Relaxed structures: Cu2HgSiSe4

In Cu2HgSiSe4, one Si atom in 4 was replaced by Ga, Ge or Bi. All runs used one cell of 32 atoms, in which the atoms and the lattice relaxed.

Ga substituting for Si in Cu2HgSiSe4 (I-4), 1 in 4, relaxed in PBE (VASP):
{"group": "I-4", "cell": {"a": 8.084, "c": 23.108}, "sites": [["Cu", "4e", 0, 0, 0.2529], ["Cu", "4f", 0, 0.5, 0.0018], ["Cu", "8g", 0.2448, 0.7528, 0.1266], ["Ga", "2b", 0, 0, 0.5], ["Hg", "8g", 0.2438, 0.7476, 0.3766], ["Se", "8g", 0.0174, 0.7439, 0.1951], ["Se", "8g", 0.0197, 0.738, 0.692], ["Se", "8g", 0.0199, 0.2409, 0.9431], ["Se", "8g", 0.0257, 0.2513, 0.4405], ["Si", "2a", 0, 0, 0], ["Si", "2c", 0, 0.5, 0.25], ["Si", "2d", 0, 0.5, 0.75]]}

Ge substituting for Si in Cu2HgSiSe4 (I-4), 1 in 4, relaxed in PBE (VASP):
{"group": "I-4", "cell": {"a": 8.115, "c": 23.011}, "sites": [["Cu", "4e", 0, 0, 0.2516], ["Cu", "4f", 0, 0.5, 0.0016], ["Cu", "8g", 0.2465, 0.7523, 0.1263], ["Ge", "2b", 0, 0, 0.5], ["Hg", "8g", 0.2492, 0.7506, 0.875], ["Se", "8g", 0.0188, 0.7418, 0.1945], ["Se", "8g", 0.0204, 0.7386, 0.6928], ["Se", "8g", 0.0206, 0.2402, 0.9434], ["Se", "8g", 0.0225, 0.2502, 0.4401], ["Si", "2a", 0, 0, 0], ["Si", "2c", 0, 0.5, 0.25], ["Si", "2d", 0, 0.5, 0.75]]}

Bi substituting for Si in Cu2HgSiSe4 (I-4), 1 in 4, relaxed in PBE (VASP):
{"group": "I-4", "cell": {"a": 8.177, "c": 23.262}, "sites": [["Bi", "2b", 0, 0, 0.5], ["Cu", "4e", 0, 0, 0.2558], ["Cu", "4f", 0, 0.5, 0.0008], ["Cu", "8g", 0.2399, 0.7573, 0.1293], ["Hg", "8g", 0.2451, 0.2455, 0.1264], ["Se", "8g", 0.0166, 0.7465, 0.1983], ["Se", "8g", 0.0204, 0.7347, 0.6918], ["Se", "8g", 0.0212, 0.2392, 0.9432], ["Se", "8g", 0.024, 0.2779, 0.4324], ["Si", "2a", 0, 0, 0], ["Si", "2c", 0, 0.5, 0.25], ["Si", "2d", 0, 0.5, 0.75]]}
